Tetragonal CuInSnS4 from first principles

CuInSnS4 was modelled from CuInSiS4 (I-4; itself a constructed crystal) by replacing Si by Sn.

How was it computed?
We optimised the atoms and lattice with plane-wave r2SCAN in our DFT code, keeping the symmetry. We then ran the hybrid HSE06 (VASP) on the result. For comparison we relaxed it with PBEsol (our DFT code).

Computing times, on virtual CPUs of a shared AMD EPYC server
Method | k-points | One run
r2SCAN (our DFT code) | 6×6×6 | 55 s on 1 CPU
PBEsol (our DFT code) | 6×6×6 | 37 s on 1 CPU
revTPSS (VASP) | 6×6×6 | not given
TASK (VASP) | 6×6×6 | not given
HSE12s (our DFT code) | 4×4×4 | 84 s on 1 CPU
HSE06 (VASP) | 4×4×4 | not given
One run is the wall time to compute the 7-atom cell from scratch, at fixed geometry with those k-points, plus any analysis of its bands, orbitals and charges, which differs between methods.

The formation energy's elemental references include the S8 molecule.

Where are the atoms?
The crystal is tetragonal (I-4). Its primitive cell in extended XYZ format, in Å:
7
Lattice="-2.7676 2.7676 5.4276 2.7676 -2.7676 5.4276 2.7676 2.7676 -5.4276" pbc="T T T"
Sn 2.768 0 2.714
S 1.259 4.182 1.382
S 1.414 1.509 4.046
S 1.509 -1.414 6.809
S 1.353 1.259 -1.382
Cu 0 0 0
In 0 0 5.428

What does the calculation predict?
Property | r2SCAN | HSE06 | PBEsol
Band gap (eV) | 1.02 | 1.86 | 0.61
Formation energy (eV/atom) | −0.571 | n/a | −0.448
Volume per atom (Å³) | 23.76 | n/a | 22.96
Bulk modulus (GPa) | n/a | n/a | 35

In r2SCAN the gap is direct; the valence edge is mainly S p and Cu d.

What has been measured?
The measured lattice constant a is 5.511 Å (Ramasamy et al., 2018; on nanostructures), while r2SCAN gives 5.535 Å. The measured lattice constant c is 11.13 Å (Ramasamy et al., 2018; on nanostructures), while r2SCAN gives 10.855 Å. The measured volume per atom is 24.15 Å³ (Ramasamy et al., 2018; on nanostructures), while r2SCAN gives 23.76 Å³. The measured band gap is 1.4 eV (Ramasamy et al., 2018; on nanostructures), while HSE06 gives 1.86 eV.

What is known of its stability?
At 0 K, r2SCAN finds no imaginary vibration at the zone centre.